Relaxed structures: HfZrTiS6

In HfZrTiS6, a fraction x of the S atoms was replaced by Te. Every composition used one cell of 9 atoms with 6 of these sites, and the atoms and the lattice relaxed.

HfZrTiS6 (R3), relaxed in rVV10 (our DFT code):
{"group": "R3", "cell": {"a": 6.252, "c": 17.381}, "sites": [["Hf", "3a", 0, 0, 0.9999], ["S", "9b", 0.0022, 0.3224, 0.5836], ["S", "9b", 0.0028, 0.6801, 0.7497], ["Ti", "3a", 0, 0, 0.6666], ["Zr", "3a", 0, 0, 0.3335]]}

HfZrTiS6 (R3), relaxed in SCAN+rVV10 (VASP):
{"group": "R3", "cell": {"a": 6.186, "c": 17.497}, "sites": [["Hf", "3a", 0, 0, 0.9999], ["S", "9b", 0.0135, 0.3431, 0.0813], ["S", "9b", 0.0141, 0.6709, 0.9187], ["Ti", "3a", 0, 0, 0.3338], ["Zr", "3a", 0, 0, 0.6663]]}

HfZrTiS6 (R3), relaxed in HSE06+D3(BJ) (our DFT code):
{"group": "R3", "cell": {"a": 6.115, "c": 16.828}, "sites": [["Hf", "3a", 0, 0, 0.0002], ["S", "9b", 0.014, 0.346, 0.0849], ["S", "9b", 0.0146, 0.6692, 0.9151], ["Ti", "3a", 0, 0, 0.3334], ["Zr", "3a", 0, 0, 0.6664]]}

HfZrTiS6 (R3), relaxed in optB88-vdW (CP2K):
{"group": "R3", "cell": {"a": 6.18, "c": 17.279}, "sites": [["Hf", "3a", 0, 0, 0.0003], ["S", "9b", 0.0132, 0.3436, 0.0833], ["S", "9b", 0.0134, 0.6704, 0.9167], ["Ti", "3a", 0, 0, 0.3331], ["Zr", "3a", 0, 0, 0.6666]]}

HfZrTiTeS5 (P1), relaxed in rVV10 (our DFT code):
9
Lattice="3.2103 1.8695 6.1515 -3.1295 1.856 6.1123 0.0287 -3.6387 6.1044" pbc="T T T"
Ti 0.019 -0.022 6.161
Hf -3.062 1.857 6.187
S -1.003 -1.791 7.576
S 2.035 0.095 7.588
S -0.954 1.772 7.588
Te 1.098 -1.824 10.408
S -2.08 0.106 10.853
S 1.197 1.905 10.88
Zr 0.059 0.105 12.344

HfZrTiTeS5 (P1), relaxed in HSE06+D3(BJ) (our DFT code):
9
Lattice="3.1375 1.8242 5.9071 -3.0555 1.8114 5.8677 0.0299 -3.5565 5.8627" pbc="T T T"
Ti 0.014 -0.023 5.909
Hf -2.998 1.813 5.938
S -0.976 -1.736 7.32
S 1.985 0.086 7.333
S -0.923 1.721 7.33
Te 1.077 -1.79 9.969
S -2.026 0.107 10.372
S 1.182 1.855 10.4
Zr 0.057 0.094 11.846

HfZrTiTe3S3 (P1), relaxed in rVV10 (our DFT code):
9
Lattice="3.42 2.1042 6.6451 -3.1055 2.0806 6.4837 0.1369 -3.5843 6.3789" pbc="T T T"
Ti 0.184 0.137 6.418
S 2.208 0.22 7.855
Te -0.993 -1.725 8.228
Te -0.874 1.973 8.343
Te 1.393 -1.452 11.078
S -1.943 0.432 11.549
S 1.553 2.358 11.703
Zr 0.237 0.513 12.897
Hf 0.356 4.132 13.089

HfZrTiTe3S3 (P1), relaxed in SCAN+rVV10 (VASP):
9
Lattice="3.3678 2.0684 6.6665 -3.0927 2.0434 6.523 0.1162 -3.5569 6.4197" pbc="T T T"
Ti 0.158 0.131 6.461
S 2.174 0.213 7.858
Te -0.99 -1.718 8.235
Te -0.888 1.937 8.348
Te 1.345 -1.471 11.173
S -1.969 0.391 11.649
S 1.493 2.316 11.786
Zr 0.201 0.472 12.967
Hf 0.315 4.059 13.147

HfZrTiTe3S3 (P1), relaxed in HSE06+D3(BJ) (our DFT code):
9
Lattice="3.3211 2.0228 6.3308 -3.0352 1.9947 6.1886 0.1184 -3.522 6.1083" pbc="T T T"
Ti 0.164 0.106 6.138
Hf -2.995 1.95 6.159
S 2.137 0.184 7.557
Te -0.98 -1.686 7.91
Te -0.852 1.895 8.007
Te 1.329 -1.493 10.542
S -1.923 0.364 10.97
S 1.49 2.229 11.103
Zr 0.211 0.428 12.314

HfZrTiTe3S3 (P1), relaxed in optB88-vdW (CP2K):
9
Lattice="3.4218 2.117 6.7492 -3.0563 2.0932 6.5594 0.1621 -3.5292 6.4421" pbc="T T T"
Ti 0.212 0.166 6.509
S 2.22 0.244 7.934
Te -0.967 -1.698 8.288
Te -0.861 1.979 8.421
Te 1.448 -1.375 11.239
S -1.87 0.49 11.711
S 1.6 2.406 11.89
Zr 0.287 0.564 13.061
Hf 0.406 4.157 13.258

HfZrTiTe5S (P1), relaxed in HSE06+D3(BJ) (our DFT code):
9
Lattice="3.2765 1.9193 6.3593 -3.273 1.9046 6.3625 -0.011 -3.7368 6.3341" pbc="T T T"
Ti 0.047 -0.036 6.3
Te -1.118 -1.789 8.069
Te 2.154 0.066 8.077
Te -1.055 1.802 8.092
Te 1.062 -1.897 10.892
Te 1.174 1.961 10.926
S -2.244 0.115 11.319
Hf -3.253 -1.757 12.627
Zr -0.081 0.051 12.618

HfZrTiTe6 (R3), relaxed in r2SCAN+D3(BJ) (our DFT code):
{"group": "R3", "cell": {"a": 6.781, "c": 20.051}, "sites": [["Hf", "3a", 0, 0, 0.0002], ["Te", "9b", 0.0106, 0.3418, 0.0866], ["Te", "9b", 0.0109, 0.6697, 0.9134], ["Ti", "3a", 0, 0, 0.3333], ["Zr", "3a", 0, 0, 0.6665]]}

HfZrTiTe6 (R3), relaxed in rVV10 (our DFT code):
{"group": "R3", "cell": {"a": 6.857, "c": 20.079}, "sites": [["Hf", "3a", 0, 0, 0.0002], ["Te", "9b", 0.0103, 0.3418, 0.0879], ["Te", "9b", 0.0106, 0.6694, 0.9121], ["Ti", "3a", 0, 0, 0.3333], ["Zr", "3a", 0, 0, 0.6666]]}

HfZrTiTe6 (R3), relaxed in SCAN+rVV10 (VASP):
{"group": "R3", "cell": {"a": 6.761, "c": 20.164}, "sites": [["Hf", "3a", 0, 0, 0.0002], ["Te", "9b", 0.011, 0.3412, 0.0863], ["Te", "9b", 0.0115, 0.6709, 0.9137], ["Ti", "3a", 0, 0, 0.3333], ["Zr", "3a", 0, 0, 0.6665]]}

HfZrTiTe6 (R3), relaxed in HSE06+D3(BJ) (our DFT code):
{"group": "R3", "cell": {"a": 6.613, "c": 19.133}, "sites": [["Hf", "3a", 0, 0, 0.9997], ["Te", "9b", 0.0006, 0.3232, 0.5753], ["Te", "9b", 0.0026, 0.6782, 0.7581], ["Ti", "3a", 0, 0, 0.6667], ["Zr", "3a", 0, 0, 0.3336]]}

HfZrTiTe6 (R3), relaxed in optB88-vdW (CP2K):
{"group": "R3", "cell": {"a": 6.847, "c": 20.431}, "sites": [["Hf", "3a", 0, 0, 0.9997], ["Te", "9b", 0.0019, 0.3255, 0.5808], ["Te", "9b", 0.0029, 0.6767, 0.7525], ["Ti", "3a", 0, 0, 0.6668], ["Zr", "3a", 0, 0, 0.3335]]}
